Relaxed structures: Sc3InN4

One point defect at a time was put into Sc3InN4: N vacancy (next to 6 Sc); Sc vacancy (site 1 of 4); Sc vacancy (site 2 of 4). The perfect cell has 32 atoms. Its lattice was held, and the atoms relaxed.

A neutral N vacancy (next to 6 Sc) in Sc3InN4 (C2/m), 32-atom cell, relaxed in PBE:
31
Lattice="0 -6.4696 0 7.029 -1.6174 0.0216 0.3956 1.6174 8.3529" pbc="T T T"
Sc 0.031 -3.237 0
N 2.185 -6.468 0.557
N 2.181 -3.235 0.562
In 4.459 -6.47 1.1
In 4.443 -3.235 1.088
N 6.728 -6.469 1.616
N 6.734 -3.237 1.615
Sc 1.822 -4.847 2.126
Sc 1.863 -1.624 2.1
N 4.086 -4.86 2.704
N 4.08 -1.61 2.706
Sc 6.327 -4.797 3.105
Sc 6.327 -1.672 3.098
N 1.473 -3.242 3.666
N 1.487 0.005 3.666
Sc 3.734 -3.228 4.188
Sc 3.618 -0.01 4.163
N 5.937 -3.235 4.711
Sc 1.197 -4.84 5.245
Sc 1.078 -1.624 5.204
N 3.357 -4.86 5.669
N 3.373 -1.609 5.681
Sc 5.556 -4.796 6.341
Sc 5.559 -1.674 6.337
N 0.676 -3.246 6.759
N 0.678 0.01 6.764
In 2.944 -3.23 7.298
In 2.967 -0.002 7.289
N 5.26 -3.236 7.799
N 5.257 0 7.785
Sc 0.402 -4.851 8.33

A neutral Sc vacancy (site 1 of 4) in Sc3InN4 (C2/m), 32-atom cell, relaxed in PBE:
{"group": "P-1", "cell": {"a": 6.47, "b": 7.213, "c": 8.517, "alpha": 90.32, "beta": 100.95, "gamma": 102.96}, "sites": [["In", "2i", 0.1234, 0.6429, 0.8764], ["In", "2i", 0.3656, 0.3609, 0.1232], ["N", "2i", 0.0615, 0.8133, 0.4349], ["N", "2i", 0.0658, 0.3304, 0.9247], ["N", "2i", 0.1906, 0.4353, 0.3232], ["N", "2i", 0.2004, 0.9456, 0.7962], ["N", "2i", 0.3103, 0.5601, 0.6749], ["N", "2i", 0.3288, 0.054, 0.2031], ["N", "2i", 0.4363, 0.188, 0.5609], ["N", "2i", 0.443, 0.6984, 0.0692], ["Sc", "1d", 0.5, 0, 0], ["Sc", "1g", 0, 0.5, 0.5], ["Sc", "1h", 0.5, 0.5, 0.5], ["Sc", "2i", 0.1224, 0.1207, 0.368], ["Sc", "2i", 0.2451, 0.7539, 0.2441], ["Sc", "2i", 0.2473, 0.2482, 0.7529], ["Sc", "2i", 0.3737, 0.8752, 0.6203]]}

A neutral Sc vacancy (site 2 of 4) in Sc3InN4 (C2/m), 32-atom cell, spin-polarized, relaxed in PBE:
31
Lattice="0 -6.4696 0 7.029 -1.6174 0.0216 0.3956 1.6174 8.3529" pbc="T T T"
Sc 0.008 -6.451 0.03
Sc 0.018 -3.263 0.056
N 2.198 -6.578 0.465
N 2.186 -3.13 0.477
In 4.379 -6.44 1.096
In 4.4 -3.263 1.108
N 6.607 -6.479 1.557
N 6.752 -3.228 1.618
Sc 1.852 -1.618 2.124
N 4.232 -4.845 2.738
N 4.046 -1.622 2.705
Sc 6.376 -1.594 3.143
Sc 6.385 -4.879 3.156
N 1.47 -3.138 3.791
N 1.456 -0.094 3.779
Sc 3.677 -6.435 4.117
Sc 3.696 -3.26 4.144
N 5.97 -6.474 4.693
N 5.93 -3.232 4.724
Sc 1.134 -4.855 5.15
Sc 1.115 -1.613 5.252
N 3.351 -4.85 5.646
N 3.373 -1.623 5.674
Sc 5.573 -4.851 6.273
Sc 5.574 -1.614 6.268
N 0.678 -3.237 6.809
N 0.662 0.003 6.776
In 2.975 -0.001 7.221
In 2.936 -3.232 7.361
N 5.234 -3.23 7.791
N 5.277 -0.003 7.775
